Relaxed structures: Rb3YBr6

In Rb3YBr6, every Br atom was replaced by Cl or I. Each began in the structure of Rb3YBr6, and the atoms and the lattice relaxed within its symmetry.

Rb3YBr6 (R-3), relaxed in r2SCAN+rVV10 (our DFT code):
{"group": "R-3", "cell": {"a": 8.492, "c": 18.994}, "sites": [["Br", "18f", 0.0412, 0.2863, 0.5848], ["Rb", "3a", 0, 0, 0], ["Rb", "6c", 0, 0, 0.2679], ["Y", "3b", 0, 0, 0.5]]}

Rb3YBr6 (R-3), relaxed in HSE03 (our DFT code):
{"group": "R-3", "cell": {"a": 8.563, "c": 19.984}, "sites": [["Br", "18f", 0.0386, 0.2828, 0.5819], ["Rb", "3a", 0, 0, 0], ["Rb", "6c", 0, 0, 0.2775], ["Y", "3b", 0, 0, 0.5]]}

Rb3YBr6 (R-3), relaxed in HSE06 (our DFT code):
{"group": "R-3", "cell": {"a": 8.563, "c": 19.974}, "sites": [["Br", "18f", 0.0387, 0.2828, 0.5819], ["Rb", "3a", 0, 0, 0], ["Rb", "6c", 0, 0, 0.2774], ["Y", "3b", 0, 0, 0.5]]}

Rb3YBr6 (R-3), relaxed in LDA (SIESTA):
{"group": "R-3", "cell": {"a": 8.329, "c": 18.104}, "sites": [["Br", "18f", 0.0369, 0.2844, 0.5879], ["Rb", "3a", 0, 0, 0], ["Rb", "6c", 0, 0, 0.2644], ["Y", "3b", 0, 0, 0.5]]}

Rb3YCl6 (R-3), relaxed in r2SCAN (our DFT code):
{"group": "R-3", "cell": {"a": 8.12, "c": 18.64}, "sites": [["Cl", "18f", 0.0414, 0.2825, 0.5829], ["Rb", "3a", 0, 0, 0], ["Rb", "6c", 0, 0, 0.2712], ["Y", "3b", 0, 0, 0.5]]}

Rb3YCl6 (R-3), relaxed in PBEsol (our DFT code):
{"group": "R-3", "cell": {"a": 8.03, "c": 18.609}, "sites": [["Cl", "18f", 0.0391, 0.2818, 0.5828], ["Rb", "3a", 0, 0, 0], ["Rb", "6c", 0, 0, 0.2746], ["Y", "3b", 0, 0, 0.5]]}

Rb3YCl6 (R-3), relaxed in r2SCAN+rVV10 (our DFT code):
{"group": "R-3", "cell": {"a": 8.074, "c": 18.164}, "sites": [["Cl", "18f", 0.0418, 0.2842, 0.5841], ["Rb", "3a", 0, 0, 0], ["Rb", "6c", 0, 0, 0.2665], ["Y", "3b", 0, 0, 0.5]]}

Rb3YCl6 (R-3), relaxed in HSE03 (our DFT code):
{"group": "R-3", "cell": {"a": 8.133, "c": 19.037}, "sites": [["Cl", "18f", 0.0397, 0.2809, 0.5816], ["Rb", "3a", 0, 0, 0], ["Rb", "6c", 0, 0, 0.2747], ["Y", "3b", 0, 0, 0.5]]}

Rb3YCl6 (R-3), relaxed in LDA (SIESTA):
{"group": "R-3", "cell": {"a": 7.921, "c": 17.38}, "sites": [["Cl", "18f", 0.0377, 0.2826, 0.587], ["Rb", "3a", 0, 0, 0], ["Rb", "6c", 0, 0, 0.2639], ["Y", "3b", 0, 0, 0.5]]}

Rb3YI6 (R-3), relaxed in PBEsol (our DFT code):
{"group": "R-3", "cell": {"a": 9.077, "c": 20.722}, "sites": [["I", "18f", 0.0364, 0.2859, 0.584], ["Rb", "3a", 0, 0, 0], ["Rb", "6c", 0, 0, 0.2797], ["Y", "3b", 0, 0, 0.5]]}

Rb3YI6 (R-3), relaxed in r2SCAN+rVV10 (our DFT code):
{"group": "R-3", "cell": {"a": 9.125, "c": 20.375}, "sites": [["I", "18f", 0.0397, 0.2889, 0.5852], ["Rb", "3a", 0, 0, 0], ["Rb", "6c", 0, 0, 0.2719], ["Y", "3b", 0, 0, 0.5]]}

Rb3YI6 (R-3), relaxed in HSE03 (our DFT code):
{"group": "R-3", "cell": {"a": 9.198, "c": 21.473}, "sites": [["I", "18f", 0.0362, 0.2852, 0.582], ["Rb", "3a", 0, 0, 0], ["Rb", "6c", 0, 0, 0.2823], ["Y", "3b", 0, 0, 0.5]]}

Rb3YI6 (R-3), relaxed in LDA (SIESTA):
{"group": "R-3", "cell": {"a": 8.952, "c": 19.257}, "sites": [["I", "18f", 0.0356, 0.2865, 0.5888], ["Rb", "3a", 0, 0, 0], ["Rb", "6c", 0, 0, 0.2659], ["Y", "3b", 0, 0, 0.5]]}

Rb3YCl6 (R-3), held on the lattice of Rb3YBr6, relaxed in r2SCAN (our DFT code):
{"group": "R-3", "cell": {"a": 8.547, "c": 19.561}, "sites": [["Cl", "18f", 0.0329, 0.2671, 0.5815], ["Rb", "3a", 0, 0, 0], ["Rb", "6c", 0, 0, 0.2823], ["Y", "3b", 0, 0, 0.5]]}

Rb3YCl6 (R-3), held on the lattice of Rb3YBr6, relaxed in PBEsol (our DFT code):
{"group": "R-3", "cell": {"a": 8.452, "c": 19.428}, "sites": [["Cl", "18f", 0.0307, 0.2664, 0.5815], ["Rb", "3a", 0, 0, 0], ["Rb", "6c", 0, 0, 0.2844], ["Y", "3b", 0, 0, 0.5]]}

Rb3YCl6 (R-3), held on the lattice of Rb3YBr6, relaxed in r2SCAN+rVV10 (our DFT code):
{"group": "R-3", "cell": {"a": 8.494, "c": 18.989}, "sites": [["Cl", "18f", 0.0352, 0.2702, 0.5828], ["Rb", "3a", 0, 0, 0], ["Rb", "6c", 0, 0, 0.2776], ["Y", "3b", 0, 0, 0.5]]}

Rb3YCl6 (R-3), held on the lattice of Rb3YBr6, relaxed in HSE03 (our DFT code):
{"group": "R-3", "cell": {"a": 8.564, "c": 19.984}, "sites": [["Cl", "18f", 0.0299, 0.2646, 0.5801], ["Rb", "3a", 0, 0, 0], ["Rb", "6c", 0, 0, 0.2854], ["Y", "3b", 0, 0, 0.5]]}

Rb3YCl6 (R-3), held on the lattice of Rb3YBr6, relaxed in HSE06 (our DFT code):
{"group": "R-3", "cell": {"a": 8.563, "c": 19.974}, "sites": [["Cl", "18f", 0.0301, 0.2646, 0.5801], ["Rb", "3a", 0, 0, 0], ["Rb", "6c", 0, 0, 0.2853], ["Y", "3b", 0, 0, 0.5]]}

Rb3YCl6 (R-3), held on the lattice of Rb3YBr6, relaxed in LDA (SIESTA):
{"group": "R-3", "cell": {"a": 8.33, "c": 18.1}, "sites": [["Cl", "18f", 0.0333, 0.2704, 0.5855], ["Rb", "3a", 0, 0, 0], ["Rb", "6c", 0, 0, 0.2747], ["Y", "3b", 0, 0, 0.5]]}
